Relaxed structures from a DFT study of interstitial Si in GaSb (F-43m)

They can include metastable forms and reference structures, such as a clean host or a free molecule. Learned potentials proposed many of the starting structures, and made any amorphous part.

A periodic cell (Ga27Sb27Si, charge -1, atomic moments summing to 0.5 μB), relaxed in r2SCAN+rVV10:
55
Lattice="9.157 0 -9.157 0 9.157 -9.157 9.157 9.157 0" pbc="T T T"
Sb 10.654 10.699 -16.812
Sb 13.667 13.725 -16.714
Sb 16.777 16.822 -16.742
Ga 6.105 9.194 -15.213
Ga 9.16 12.225 -15.244
Ga 12.19 15.259 -15.168
Sb 10.634 7.665 -13.796
Sb 13.706 10.746 -13.806
Sb 7.642 10.713 -13.698
Sb 10.66 13.744 -13.673
Sb 16.789 13.742 -13.737
Sb 13.741 16.809 -13.692
Ga 9.16 3.064 -12.194
Ga 6.117 6.103 -12.183
Ga 9.181 9.19 -12.19
Ga 15.138 9.24 -12.218
Ga 12.19 12.184 -12.187
Ga 12.151 6.243 -12.144
Si 12.852 8.566 -11.325
Sb 10.665 4.635 -10.652
Sb 7.644 7.652 -10.674
Sb 4.577 10.703 -10.672
Sb 16.749 10.692 -10.684
Sb 13.73 13.73 -10.678
Sb 10.662 16.779 -10.67
Sb 10.78 10.598 -10.619
Sb 7.738 13.607 -10.57
Ga 12.193 3.07 -9.168
Ga 18.283 9.157 -9.168
Ga 6.096 3.05 -9.126
Ga 9.134 6.122 -9.1
Ga 12.346 8.962 -9.082
Ga 6.106 9.168 -9.145
Ga 9.248 12.079 -9.139
Ga 12.2 15.252 -9.143
Ga 6.195 15.116 -8.944
Sb 7.598 4.592 -7.588
Sb 4.577 7.635 -7.633
Sb 10.705 7.614 -7.581
Sb 7.653 10.674 -7.614
Sb 13.721 10.664 -7.627
Sb 10.684 13.712 -7.623
Ga 3.067 3.029 -6.097
Ga 9.188 9.132 -6.102
Ga 3.036 9.171 -6.139
Ga 6.127 12.218 -6.133
Ga 9.158 15.244 -6.119
Ga 6.09 6.123 -6.047
Sb 4.508 4.588 -4.568
Sb 7.636 7.699 -4.566
Sb 10.679 10.692 -4.572
Ga 3.032 0.012 -3.018
Ga 6.108 3.097 -3.032
Ga 9.091 6.087 -3.007
Sb 5.594 6.669 -2.151
